Crystal record: KFeTi3O8 (Cm)

The starting structure is Materials Project mp-1223303.

Method
VASP relaxed the atoms and the lattice in PBE+U, with PBE PAW potentials (O, K_sv, Ti_pv, Fe_pv), a 520 eV cutoff, Gaussian smearing of 0.05 eV, U = 5.3 eV on Fe d and 4×3×3 k-points along the computed cell's own vectors. r2SCAN was run once at that geometry, with no U, from the same starting spins. The spins are collinear and spin–orbit coupling is left out, so no moment has an orbital part. An atom's moment is the part within a sphere round it, so the atoms' moments needn't add up to the cell's. In a test, such moments on V to Ni lay typically 0.2 to 0.4 μB from measured ordered moments. In a test, a search of spin orders like the one below ended with antiparallel spins for three in four known antiferromagnets, and with parallel ones for seven in eight ferromagnets.

Computing times, on virtual CPUs of a shared server
Method | k-points | Work | Runs | Total CPU time
PBE+U (VASP) | 4×3×3 | 1 cell of 26 atoms, relaxed | 9 | 7.4 h
r2SCAN (VASP) | 4×3×3 | 1 cell of 26 atoms, fixed geometry | 1 | 57 min
A total includes any relaxation, mostly from another method's geometry, and further runs for band edges, spin states, other properties or references, whose cells and meshes can differ.

The PBE+U formation energy is against the pure elements, each relaxed by the same method but with no U on Fe. It includes the fitted corrections of Wang et al. (2021) that the Materials Project uses: −0.687 eV for each O and −2.256 eV for each Fe. In a test on known compounds, such values lay typically 0.05 eV per atom from measured enthalpies, and over 0.18 in one case of ten. It doesn't show whether the crystal is stable against other compounds.

Results
Property | Method and value
Net spin moment of the 26-atom cell | PBE+U gives 0.00 μB, r2SCAN gives 0.00 μB
Formation energy | PBE+U gives −3.007 eV/atom
Volume | PBE+U gives 12.08 Å³ per atom

In PBE+U the state given has antiparallel spins that cancel, and a gap at the computed k-points. Its spins started with sizes of 5 μB on Fe. The cell was doubled to hold this order. The crystal was first relaxed from a start with parallel spins, and two other patterns of signs were then tried at that geometry. The lower lay 7 meV per atom of Fe below the first state, so it was relaxed in its turn and is the one given. The first had parallel spins, with a net moment of 10.00 μB for this cell. So small a difference leaves the true order open. The relaxation kept the symmetry of the atoms and their starting spins. Any distortions of under 0.02 Å were then averaged out.

Structure
The crystal is monoclinic (Cm). Its 26-atom cell in JSON:
{"lattice_angstrom": [[0.0, -6.0172, 0.0], [-7.1838, 1.5043, 0.0004], [-0.0406, 1.5043, -7.2648]], "species": ["O", "O", "O", "O", "O", "O", "O", "O", "O", "O", "O", "O", "O", "O", "O", "O", "K", "K", "Ti", "Ti", "Ti", "Ti", "Ti", "Ti", "Fe", "Fe"], "fractional": [[0.3324, 0.6242, 0.7054], [0.1664, 0.3698, 0.2959], [0.0223, 0.7114, 0.3777], [0.4794, 0.2924, 0.6251], [0.3243, 0.3531, 0.9442], [0.1708, 0.6434, 0.0399], [0.1478, 0.9494, 0.642], [0.3528, 0.0496, 0.3615], [0.8324, 0.6242, 0.7054], [0.6664, 0.3698, 0.2959], [0.5223, 0.7114, 0.3777], [0.9794, 0.2924, 0.6251], [0.8243, 0.3531, 0.9442], [0.6708, 0.6434, 0.0399], [0.6478, 0.9494, 0.642], [0.8528, 0.0496, 0.3615], [0.4988, 0.9959, 0.9992], [0.9988, 0.9959, 0.9992], [0.0782, 0.4866, 0.8262], [0.1686, 0.1913, 0.4831], [0.333, 0.817, 0.5149], [0.5782, 0.4866, 0.8262], [0.6686, 0.1913, 0.4831], [0.833, 0.817, 0.5149], [0.4252, 0.516, 0.185], [0.9252, 0.516, 0.185]]}

Spin moments in μB, in the same order of atoms:
PBE+U: 0.00 0.00 −0.06 0.00 0.08 0.00 0.00 0.00 0.00 0.00 0.06 0.00 −0.08 0.00 0.00 0.00 0.00 0.00 0.00 0.00 0.00 0.00 0.00 0.00 4.28 −4.28
r2SCAN: 0.00 0.00 −0.08 0.00 0.10 0.00 0.00 0.00 0.00 0.00 0.08 0.00 −0.10 0.00 0.00 0.00 0.00 0.00 0.00 0.00 0.00 0.00 0.00 0.00 4.10 −4.10